Relaxed structures: CaLaGdCu6

The Ca and La atoms of CaLaGdCu6 were arranged in different patterns on the sites that they share. All patterns used one cell of 18 atoms with 4 of these sites, and the atoms and the lattice relaxed.

CaLaGdCu6 (P-6m2), spin-polarized, relaxed in PBEsol:
{"group": "P-6m2", "cell": {"a": 7.309, "c": 3.656}, "sites": [["Ca", "1a", 0, 0, 0], ["Cu", "6m", 0.0028, 0.3348, 0.5], ["Gd", "1c", "1/3", "2/3", 0], ["La", "1e", "2/3", "1/3", 0]]}

CaLaGdCu6 (P-6m2), spin-polarized, relaxed in r2SCAN:
{"group": "P-6m2", "cell": {"a": 7.336, "c": 3.765}, "sites": [["Ca", "1a", 0, 0, 0], ["Cu", "6m", 0.003, 0.3346, 0.5], ["Gd", "1c", "1/3", "2/3", 0], ["La", "1e", "2/3", "1/3", 0]]}

CaLaGdCu6 (P63/mmc), spin-polarized, relaxed in r2SCAN:
{"group": "P6_3/mmc", "cell": {"a": 7.34, "c": 7.501}, "sites": [["Ca", "2c", "1/3", "2/3", 0.25], ["Cu", "12i", 0, 0.3309, 0], ["Gd", "2b", 0, 0, 0.25], ["La", "2d", "1/3", "2/3", 0.75]]}

CaLaGdCu6 (P6/mmm), spin-polarized, relaxed in r2SCAN:
{"group": "P6/mmm", "cell": {"a": 7.345, "c": 7.494}, "sites": [["Ca", "2c", "1/3", "2/3", 0], ["Cu", "12n", 0, 0.3314, 0.2444], ["Gd", "1a", 0, 0, 0], ["Gd", "1b", 0, 0, 0.5], ["La", "2d", "1/3", "2/3", 0.5]]}
